Crystal record: HfTiC2 (P4/mmm)

The starting structure is that of HfC (Fm-3m), with 1/2 of the Hf replaced by Ti in one ordered arrangement.

How was it computed?
We optimised the atoms and lattice with plane-wave PBE in VASP, keeping the symmetry. For comparison we relaxed it with the machine-learned potential PET-OMAD-S and r2SCAN (VASP).

Computing times, on virtual CPUs of a shared server
Method | k-points | One run
PBE (VASP) | 11×11×8 | 54 s on 1 CPU
r2SCAN (VASP) | 11×11×8 | 2.5 min on 1 CPU
PET-OMAD-S | n/a | under 1 s on 1 CPU
One run is the wall time to compute the 4-atom cell from scratch, at fixed geometry with those k-points, plus any analysis of its bands, orbitals and charges, which differs between methods.

The density of states is a broadened average over interpolated bands, and can be 20% or more from the value at the Fermi level itself. The formation energy's elemental references include diamond-cubic C.

Where are the atoms?
Tetragonal, P4/mmm (No. 123), with a = 3.193 Å, c = 4.500 Å
C 1b (0, 0, 1/2), 1c (1/2, 1/2, 0)
Ti 1a (0, 0, 0)
Hf 1d (1/2, 1/2, 1/2)

What does the calculation predict?
Property | PBE | PET-OMAD-S | r2SCAN
Formation energy (eV/atom) | −0.889 | −0.905 | −1.043
Volume per atom (Å³) | 11.47 | 11.18 | 11.40
Bulk modulus (GPa) | 239 | 248 | n/a
Density of states at E_F (states/eV per atom) | 0.15 | n/a | 0.12
Shear modulus (GPa) | 177 | 160 | n/a
Debye temperature from elasticity (K) | 644 | 612 | n/a
Highest phonon at Γ (cm⁻¹) | n/a | 646 | n/a

It has no band gap in PBE, and the states at the Fermi level are mainly C p and Ti d.

What is known of its stability?
At 0 K, local-orbital PBEsol in the program CP2K finds no imaginary vibration at the zone centre.